Monoclinic NiAg2Ir4 from first principles

This crystal was modelled from NiAg2Cu4 (Cm; itself made from Cu by substitution) by replacing Cu by Ir.

r2SCAN: meta-GGA DFT (our DFT code), gave the structure
HSE06: hybrid DFT (our DFT code), relaxed for itself
MACE-MPA-0: machine-learned potential, relaxed for itself

Computing times, on virtual CPUs of a shared AMD EPYC server
Method | k-points | One run
r2SCAN (our DFT code) | 12×12×7 | 2.9 min on 2 CPUs
r2SCAN (VASP) | 12×12×7 | not given
MS-PBEl (VASP) | 12×12×7 | not given
r2SCAN (our DFT code, second run) | 12×12×7 | 1.7 min on 2 CPUs
HSE06 (our DFT code) | 10×10×6 | 3.8 min on 12 CPUs
MACE-MPA-0 | n/a | under 1 s on 1 CPU
PBEsol+DMFT (w2dynamics) | 10×10×6 | not given
One run is the wall time to compute the 7-atom cell from scratch, at fixed geometry with those k-points, plus any analysis of its bands, orbitals and charges, which differs between methods. DMFT's k-points and times are for primitive cells, which can have fewer atoms, and one run covers its bands and all the iterations of its loop.

The properties listed below are for a state with no moment on Ni. HSE06 tends to make a metal's bands too wide and its moments too large, so a GGA is often nearer to measurement. The density of states is a broadened average over interpolated bands, and can be 20% or more from the value at the Fermi level itself.

The crystal is monoclinic (Cm). Its primitive cell in JSON:
{"lattice_angstrom": [[4.3316, -1.9217, -0.0193], [4.3316, 1.9217, -0.0193], [-0.8933, 0.0, 6.0598]], "species": ["Ni", "Ir", "Ir", "Ir", "Ir", "Ag", "Ag"], "fractional": [[0.8573, 0.8573, 0.5714], [0.9906, 0.9906, 0.0003], [0.2921, 0.2921, 0.8478], [0.1443, 0.1443, 0.4307], [0.4297, 0.4297, 0.2911], [0.5734, 0.5734, 0.7132], [0.7126, 0.7126, 0.1455]]}

At 0 K, MACE-MPA-0 finds no imaginary vibration in a supercell of 56 atoms. In r2SCAN it is unstable against its elements.

Property | Method and value
Formation energy (eV/atom) | r2SCAN gives 0.407, HSE06 gives 0.485, MACE-MPA-0 gives 0.390
Volume per atom (Å³) | r2SCAN gives 14.40, HSE06 gives 14.28, MACE-MPA-0 gives 14.61
Bulk modulus (GPa) | MACE-MPA-0 gives 229
Density of states within 0.4 eV of E_F (states/eV per atom) | r2SCAN gives 1.10, HSE06 gives 0.75

It has no band gap in r2SCAN, and the states at the Fermi level are mainly Ir d. It has none in HSE06 either. Dynamical mean-field theory (PBEsol+DMFT in w2dynamics; U = 8.5 eV and J = 0.93 eV on Ni d) describes the paramagnet at 600 K. Such results depend on U and J. The paramagnet is a Fermi liquid. It has a mass enhancement of 1.1 and no large unscreened d moment.